Relaxed structures: K3TaSb2O9

One point defect at a time was put into K3TaSb2O9: O vacancy (next to 1 Sb and 1 Ta); O vacancy (next to 2 Sb); Sb vacancy. The perfect cell has 30 atoms. Its lattice was held, and the atoms relaxed.

K3TaSb2O9 (P-3m1), relaxed in LDA (Quantum ESPRESSO):
{"group": "P-3m1", "cell": {"a": 5.578, "c": 6.831}, "sites": [["K", "1a", 0, 0, 0], ["K", "2d", "1/3", "2/3", 0.6683], ["O", "3e", 0, 0.5, 0], ["O", "6i", 0.1665, 0.3329, 0.334], ["Sb", "2d", "1/3", "2/3", 0.167], ["Ta", "1b", 0, 0, 0.5]]}

A neutral O vacancy (next to 1 Sb and 1 Ta) in K3TaSb2O9 (P-3m1), 30-atom cell, relaxed in LDA (Quantum ESPRESSO):
29
Lattice="3.9439 0 3.9439 0 3.9439 3.9439 -7.8872 -7.8872 7.8872" pbc="T T T"
O -1.979 -1.982 3.946
K -0.045 0.031 3.989
O 1.884 2.233 4.127
O -3.925 -1.958 5.892
Sb -1.978 -2.01 5.922
O -0.002 -1.982 5.923
O -1.909 -0.005 5.853
Sb -1.995 1.941 5.939
O 1.91 0.009 5.978
Ta 1.925 1.856 5.963
O -0.041 2.133 5.982
O 3.76 2.233 6.003
O -5.881 -5.999 7.815
K -3.93 -4.023 7.874
O -1.948 -1.958 7.869
K -3.938 -0.036 7.882
K -0.044 -0.032 7.931
O 1.906 2.133 7.929
O -3.871 -5.999 9.825
O -5.819 -4.023 9.763
O -1.908 -3.962 9.796
Sb -5.879 -2.036 9.823
O -3.9 -2.007 9.808
Ta -1.96 -2.024 9.847
O -1.961 -0.023 9.849
Sb -5.914 -5.988 9.858
K -3.923 -7.825 11.811
K -3.892 -3.999 11.78
O -1.92 -2.007 11.787

A neutral O vacancy (next to 2 Sb) in K3TaSb2O9 (P-3m1), 30-atom cell, relaxed in LDA (Quantum ESPRESSO):
{"group": "C2/m", "cell": {"a": 9.661, "b": 5.578, "c": 13.661, "beta": 90.0}, "sites": [["K", "2a", 0, 0, 0], ["K", "2c", 0, 0, 0.5], ["K", "4i", 0.1618, 0.5, 0.6655], ["K", "4i", 0.1756, 0.5, 0.1688], ["O", "2d", 0, 0.5, 0.5], ["O", "4e", 0.25, 0.25, 0], ["O", "4f", 0.25, 0.25, 0.5], ["O", "4i", 0.1625, 0, 0.6665], ["O", "4i", 0.1754, 0, 0.1707], ["O", "8j", 0.0733, 0.2478, 0.8319], ["O", "8j", 0.0875, 0.2503, 0.3344], ["Sb", "4i", 0.1617, 0.5, 0.9154], ["Sb", "4i", 0.1688, 0.5, 0.4173], ["Ta", "4i", 0.0065, 0, 0.2518]]}

A neutral Sb vacancy in K3TaSb2O9 (P-3m1), 30-atom cell, relaxed in LDA (Quantum ESPRESSO):
29
Lattice="3.9439 0 3.9439 0 3.9439 3.9439 -7.8872 -7.8872 7.8872" pbc="T T T"
Sb -1.931 -1.931 1.931
K -3.88 -3.88 3.88
O -1.974 -1.974 3.883
K -0.075 -0.075 4.019
Sb -5.932 -5.932 5.932
O 0.061 -1.974 5.918
O 2.015 0.049 5.873
O -1.974 0.061 5.918
O 0.049 2.015 5.873
Ta 1.992 1.992 5.895
K -3.87 -3.87 7.814
O 2.015 2.015 7.839
K -7.874 -7.874 7.874
O -5.929 -5.929 7.9
O -1.986 -1.986 7.969
K -0.068 -0.068 7.956
O -5.903 -7.874 9.846
O -7.874 -5.903 9.846
Sb -5.916 -5.916 9.86
O -3.956 -5.929 9.873
O -5.929 -3.956 9.873
O -2.008 -3.99 9.896
O -3.99 -2.008 9.896
Ta -1.979 -1.979 9.867
O -0.082 -1.986 9.874
O -1.986 -0.082 9.874
O -5.903 -5.903 11.818
K -3.943 -3.943 11.831
O -2.008 -2.008 11.878
